Cu3AuSn2 (P-3m1)

This crystal was modelled from Pd3AuSn2 (P-3m1) by replacing Pd by Cu.

Method
We optimised the atoms and lattice with plane-wave r2SCAN in our DFT code, keeping the symmetry. For comparison we relaxed it with the hybrid HSE06 (our DFT code).

Computing times, on virtual CPUs of a shared AMD EPYC server
Method | k-points | One run
r2SCAN (our DFT code) | 10×10×7 | 53 s on 1 CPU
MS0 (VASP) | 10×10×7 | not given
r2SCAN (our DFT code, second run) | 10×10×7 | 28 s on 1 CPU
HISS (our DFT code) | 8×8×6 | 54 s on 6 CPUs
HSE06 (our DFT code) | 8×8×6 | 54 s on 6 CPUs
One run is the wall time to compute the 6-atom cell from scratch, at fixed geometry with those k-points, plus any analysis of its bands, orbitals and charges, which differs between methods.

A machine-learned potential finds that this structure, once disturbed, distorts and gains at least 72 meV per atom. The plasma energy is the unscreened one, from the bands' slopes on the Fermi surface, which was sampled on a fine grid of its own, and not on the k-mesh. It is not the plasmon's energy, which is shifted by transitions between bands. Among metals that have been measured, Drude fits to optical data mostly come within 10% of such values for simple and noble metals. They are up to about 40% lower for transition metals and their compounds, and lower still for strongly correlated ones. The mean over directions is a root mean square. Spin-orbit coupling can matter with Au: in tests on metals with 5d elements, it lowered the plasma energy by 5% typically and 17% at most. The product ρλ of resistivity and mean free path follows from the Fermi surface alone, which was sampled on a fine grid of its own, and not on the k-mesh. It assumes one mean free path λ for all electrons, and gives neither ρ nor λ by itself. The smaller it is, the less resistivity a thin film's or wire's surfaces add. As a guide to real films it is rough: among metals that have been measured, fits to resistivity against thickness match it for some, and are larger for most, at times tenfold. The mean over directions is a harmonic one. Spin-orbit coupling can matter with Au: in tests on W and Pt, it raised ρλ by 10 to 25%. HSE06 tends to make a metal's bands too wide and its moments too large, so a GGA is often nearer to measurement.

Structure
The crystal is trigonal (P-3m1). Its primitive cell in extended XYZ format, in Å:
6
Lattice="4.5744 0 0 -2.2872 3.9616 0 0 0 5.4637" pbc="T T T"
Cu 0 0 0
Cu 0 2.641 1.717
Cu 2.287 1.321 3.747
Sn 0 2.641 4.411
Sn 2.287 1.321 1.053
Au 0 0 2.732

Stability
At 0 K, PBEsol in our DFT code finds it unstable against strain. In r2SCAN it is unstable against its elements.

Properties
Property | r2SCAN | HSE06
Formation energy (eV/atom) | 0.162 | 0.056
Volume per atom (Å³) | 16.50 | 16.85
Drude plasma energy (mean over directions), in eV | 7.07 | n/a
Resistivity times mean free path, ρλ (mean over directions), in 10⁻¹⁶ Ω m² | 9.7 | n/a

It has no band gap in r2SCAN. It has none in HISS or HSE06 either.